Relaxed structures: Te6Se17IO6

A second I atom was put on Se sites at different distances from the first, in I-doped TeSe3O. All runs used one cell of 30 atoms, in which the atoms and the lattice relaxed.

Te6Se17IO6 (P1), spin-polarized, relaxed in PBEsol:
30
Lattice="-4.426 6.2472 0.1269 -7.793 -6.5578 0.1578 2.6306 -2.0173 9.7954" pbc="T T T"
Te -8.176 -0.029 0.282
Se -6.616 1.93 0.643
Se -2.554 1.905 0.776
I -6.284 -4.521 0.857
Se -0.858 -0.932 2.441
Se -4.902 -0.814 2.443
Se -8.88 -1.151 2.959
Se -3.958 -3.796 3.571
Se -4.368 2.612 3.572
Se -8.152 -3.902 3.7
Se -3.606 0.376 3.947
Se -7.333 -6.18 3.968
Se -7.658 0.274 4.306
Se -5.589 -3.111 5.219
Se -1.479 -2.983 5.203
Se -1.898 3.234 5.332
Se 0.043 -2.089 6.846
Se -4.09 -2.232 6.875
Se -8.124 -2.51 7.1
Te -3.883 -4.473 8.242
Te -4.365 1.773 8.348
Te -7.847 -4.822 8.479
O -5.938 -4.714 8.536
O -1.9 -4.246 8.598
O -2.31 2.057 8.856
O 0.121 -3.209 9.785
Te -1.52 -1.903 9.848
Te -2.037 3.845 9.796
O -3.982 -3.367 9.864
O -7.978 -3.58 10.016

Te3Se8IO3 (P1), middle pair, relaxed in PBEsol:
30
Lattice="-4.5024 6.4402 -0.5734 -7.8044 -6.6828 0.4587 2.9851 -2.8616 11.0629" pbc="T T T"
Te -8.58 0.214 -0.018
Se -6.906 2.21 0.146
Se -2.971 2.291 0.433
I -6.222 -4.264 1.032
Se -5.057 -0.453 2.131
Se -1.021 -1.343 2.209
Se -3.423 0.632 3.313
Se -4.243 2.832 3.596
Se -7.014 -7.151 3.885
Se -7.651 -4.895 4.241
Se -3.494 -4.44 4.448
I -8.572 -1.617 4.919
Se -6.946 0.4 5.172
Se -1.227 1.941 5.737
Se -5.259 -3.885 6.011
Se -1.086 -3.456 6.135
Se -7.741 -3.56 7.768
Se -3.951 -3.074 7.78
Se 0.543 -3.016 7.821
Te -4.302 1.26 8.777
O -2.143 1.484 9.242
Te -3.731 -5.162 9.404
O -1.718 -4.927 9.446
Te -7.64 -5.577 9.524
O -5.756 -5.462 9.847
Te -2.115 3.124 10.321
O -3.774 -3.896 10.848
O 0.325 -3.925 10.832
Te -1.735 -2.192 10.824
O -7.94 -4.177 10.862

Te3Se8IO3 (P1), far pair, relaxed in PBEsol:
30
Lattice="-4.6306 6.3139 0.3462 -7.9754 -6.4897 0.218 2.5142 -1.8761 9.5033" pbc="T T T"
O -2.863 -1.485 0.207
O -11.038 -1.447 0.669
I -6.338 -4.477 0.901
Se -6.56 1.721 0.883
Se -2.554 1.9 0.873
Se -0.925 -0.817 2.442
Se -4.803 -0.821 2.631
Se -9.015 -0.817 2.651
Se -3.664 -3.603 3.244
Se -4.612 2.797 3.686
Se -8.747 -3.76 3.946
Se -7.684 0.401 4.047
Se -7.735 -5.966 4.129
Se -3.692 0.587 4.072
Se -1.956 -3.025 4.766
I -6.48 -2.944 5.224
Se -2.583 3.569 5.609
Se -4.248 -2.16 6.658
Se -0.018 -1.934 6.818
Se -8.891 -2.045 7.384
O -2.149 -4.523 7.905
Te -4.039 -4.407 7.955
Te -4.659 2.061 8.365
Te -8.235 -4.47 8.595
O -6.374 -4.149 8.746
O -2.697 2.323 8.927
O -4.063 -3.27 9.596
Te -5.63 -2.003 9.667
Te -1.716 -1.728 9.675
Te -2.286 4.179 9.672
